Relaxed structures: W2SSe3

In W2SSe3, one Se atom in 12 (site 1 of 3) was replaced by P, As or Sb. All runs used one cell of 24 atoms, in which the atoms and the lattice relaxed.

W2SSe3 (Pmm2), relaxed in r2SCAN+D3(BJ) (our DFT code):
{"group": "Pmm2", "cell": {"a": 3.264, "b": 12.946, "c": 5.65}, "sites": [["S", "2h", 0.5, 0.3811, 0.6675], ["Se", "2g", 0, 0.1296, 0.8327], ["Se", "2g", 0, 0.3715, 0.1663], ["Se", "2h", 0.5, 0.1293, 0.3334], ["W", "1a", 0, 0, 0.166], ["W", "1b", 0, 0.5, 0.8271], ["W", "1c", 0.5, 0, 0.6667], ["W", "1d", 0.5, 0.5, 0.3402]]}

W2SSe3 (Pmm2), relaxed in vdW-DF3-opt1 (Quantum ESPRESSO):
{"group": "Pmm2", "cell": {"a": 3.257, "b": 12.879, "c": 5.638}, "sites": [["S", "2h", 0.5, 0.3794, 0.6676], ["Se", "2g", 0, 0.1317, 0.8326], ["Se", "2g", 0, 0.3695, 0.1663], ["Se", "2h", 0.5, 0.1313, 0.3334], ["W", "1a", 0, 0, 0.166], ["W", "1b", 0, 0.5, 0.8274], ["W", "1c", 0.5, 0, 0.6668], ["W", "1d", 0.5, 0.5, 0.3399]]}

P substituting for Se (site 1 of 3) in W2SSe3 (Pmm2), 1 in 12, relaxed in r2SCAN+D3(BJ) (our DFT code):
24
Lattice="-3.2686 0.0159 -5.6593 3.2686 0.0159 -5.6593 0 -12.7629 0.0363" pbc="T T T"
Se 0 -8.041 -10.375
Se 0 -4.725 -10.367
W 0 -12.681 -10.331
W -1.606 -12.688 -7.479
W 1.606 -12.688 -7.479
S -1.628 -7.929 -7.537
S 1.628 -7.929 -7.537
S -1.637 -4.854 -7.533
S 1.637 -4.854 -7.533
W 0 -6.39 -6.634
Se 0 -1.648 -6.597
P 0 -11.181 -6.548
W 0 -12.698 -4.7
Se 0 -8.064 -4.73
Se 0 -4.737 -4.706
Se -1.643 -1.606 -3.768
Se 1.643 -1.606 -3.768
Se -1.629 -11.043 -3.716
Se 1.629 -11.043 -3.716
W -1.632 -6.407 -3.728
W 1.632 -6.407 -3.728
W 0 -6.415 -0.975
Se 0 -11.047 -0.9
Se 0 -1.618 -0.93

P substituting for Se (site 1 of 3) in W2SSe3 (Pmm2), 1 in 12, relaxed in rVV10 (our DFT code):
24
Lattice="-3.3212 0.0193 -5.75 3.3212 0.0193 -5.75 0 -12.9004 0.0441" pbc="T T T"
W 0 -12.818 -10.489
Se 0 -8.129 -10.541
Se 0 -4.749 -10.531
S -1.655 -8.011 -7.655
S 1.655 -8.011 -7.655
W -1.629 -12.825 -7.588
W 1.629 -12.825 -7.588
S -1.664 -4.888 -7.65
S 1.664 -4.888 -7.65
W 0 -6.449 -6.74
Se 0 -1.687 -6.703
P 0 -11.298 -6.644
W 0 -12.837 -4.77
Se 0 -8.156 -4.806
Se 0 -4.765 -4.779
Se -1.655 -11.152 -3.766
Se 1.655 -11.152 -3.766
W -1.658 -6.467 -3.783
W 1.658 -6.467 -3.783
Se -1.669 -1.641 -3.827
Se 1.669 -1.641 -3.827
W 0 -6.477 -0.991
Se 0 -11.155 -0.906
Se 0 -1.656 -0.946

P substituting for Se (site 1 of 3) in W2SSe3 (Pmm2), 1 in 12, relaxed in vdW-DF3-opt1 (Quantum ESPRESSO):
24
Lattice="-3.2614 0.0166 -5.6461 3.2614 0.0166 -5.6461 0 -12.6855 0.0379" pbc="T T T"
Se 0 -8.021 -10.351
W 0 -12.599 -10.304
Se 0 -4.672 -10.343
W -1.607 -12.605 -7.461
W 1.607 -12.605 -7.461
S -1.623 -7.907 -7.519
S 1.623 -7.907 -7.519
S -1.634 -4.805 -7.516
S 1.634 -4.805 -7.516
W 0 -6.354 -6.617
Se 0 -1.655 -6.581
P 0 -11.078 -6.528
W 0 -12.616 -4.681
Se 0 -8.046 -4.723
Se 0 -4.684 -4.695
Se -1.639 -1.62 -3.757
Se 1.639 -1.62 -3.757
Se -1.626 -10.945 -3.704
Se 1.626 -10.945 -3.704
W -1.628 -6.372 -3.721
W 1.628 -6.372 -3.721
W 0 -6.381 -0.972
Se 0 -10.948 -0.895
Se 0 -1.633 -0.928

As substituting for Se (site 1 of 3) in W2SSe3 (Pmm2), 1 in 12, spin-polarized, relaxed in r2SCAN+D3(BJ) (our DFT code):
24
Lattice="-3.2703 0.0038 -5.6618 3.2703 0.0038 -5.6618 0 -12.83 0.0087" pbc="T T T"
W 0 -12.804 -10.377
Se 0 -8.085 -10.379
Se 0 -4.766 -10.377
W -1.609 -12.807 -7.522
W 1.609 -12.807 -7.522
S -1.632 -7.964 -7.54
S 1.632 -7.964 -7.54
S -1.636 -4.891 -7.54
S 1.636 -4.891 -7.54
As 0 -11.097 -6.598
W 0 -6.427 -6.638
Se 0 -1.677 -6.61
W 0 -12.809 -4.744
Se 0 -8.091 -4.722
Se 0 -4.768 -4.714
Se -1.63 -11.15 -3.761
Se 1.63 -11.15 -3.761
Se -1.64 -1.644 -3.777
Se 1.64 -1.644 -3.777
W -1.634 -6.432 -3.731
W 1.634 -6.432 -3.731
W 0 -6.434 -0.977
Se 0 -11.145 -0.943
Se 0 -1.653 -0.943

As substituting for Se (site 1 of 3) in W2SSe3 (Pmm2), 1 in 12, spin-polarized, relaxed in rVV10 (our DFT code):
24
Lattice="-3.3206 0.0031 -5.748 3.3206 0.0031 -5.748 0 -12.9756 0.007" pbc="T T T"
W 0 -12.959 -10.541
Se 0 -8.186 -10.536
Se 0 -4.8 -10.535
S -1.658 -8.056 -7.654
S 1.658 -8.056 -7.654
S -1.661 -4.934 -7.653
S 1.661 -4.934 -7.653
W -1.631 -12.961 -7.636
W 1.631 -12.961 -7.636
As 0 -11.198 -6.704
W 0 -6.495 -6.74
Se 0 -1.725 -6.713
W 0 -12.963 -4.826
Se 0 -8.192 -4.792
Se 0 -4.802 -4.786
Se -1.656 -11.27 -3.822
Se 1.656 -11.27 -3.822
W -1.659 -6.498 -3.785
W 1.659 -6.498 -3.785
Se -1.663 -1.685 -3.834
Se 1.663 -1.685 -3.834
Se 0 -11.262 -0.961
W 0 -6.5 -0.993
Se 0 -1.696 -0.961

Sb substituting for Se (site 1 of 3) in W2SSe3 (Pmm2), 1 in 12, spin-polarized, relaxed in r2SCAN+D3(BJ) (our DFT code):
24
Lattice="-3.2685 -0.0205 -5.6519 3.2685 -0.0205 -5.6519 0 -13.1145 -0.046" pbc="T T T"
Se 0 -8.23 -10.355
Se 0 -4.897 -10.366
W 0 -0.093 -10.4
S -1.64 -8.086 -7.525
S 1.64 -8.086 -7.525
S -1.632 -5.013 -7.532
S 1.632 -5.013 -7.532
W -1.612 -0.095 -7.537
W 1.612 -0.095 -7.537
Sb 0 -11.161 -6.682
W 0 -6.553 -6.625
Se 0 -1.782 -6.619
W 0 -0.087 -4.777
Se 0 -8.205 -4.695
Se 0 -4.879 -4.715
Se -1.636 -11.525 -3.848
Se 1.636 -11.525 -3.848
Se -1.634 -1.738 -3.787
Se 1.634 -1.738 -3.787
W -1.636 -6.536 -3.727
W 1.636 -6.536 -3.727
Se 0 -11.499 -1.02
W 0 -6.524 -0.973
Se 0 -1.742 -0.965

Sb substituting for Se (site 1 of 3) in W2SSe3 (Pmm2), 1 in 12, spin-polarized, relaxed in rVV10 (our DFT code) (doubtful):
24
Lattice="-3.32 -0.024 -5.7414 3.32 -0.024 -5.7414 0 -13.225 -0.0543" pbc="T T T"
W 0 -0.104 -10.566
Se 0 -8.324 -10.521
Se 0 -4.924 -10.534
S -1.658 -5.048 -7.654
S 1.658 -5.048 -7.654
W -1.637 -0.1 -7.659
W 1.637 -0.1 -7.659
S -1.666 -8.169 -7.644
S 1.666 -8.169 -7.644
Sb 0 -11.235 -6.8
W 0 -6.611 -6.734
Se 0 -1.823 -6.726
W 0 -0.091 -4.856
Se 0 -8.295 -4.77
Se 0 -4.904 -4.793
Se -1.662 -11.604 -3.919
Se 1.662 -11.604 -3.919
W -1.662 -6.592 -3.785
W 1.662 -6.592 -3.785
Se -1.658 -1.778 -3.846
Se 1.658 -1.778 -3.846
Se 0 -11.576 -1.046
W 0 -6.578 -0.992
Se 0 -1.78 -0.984
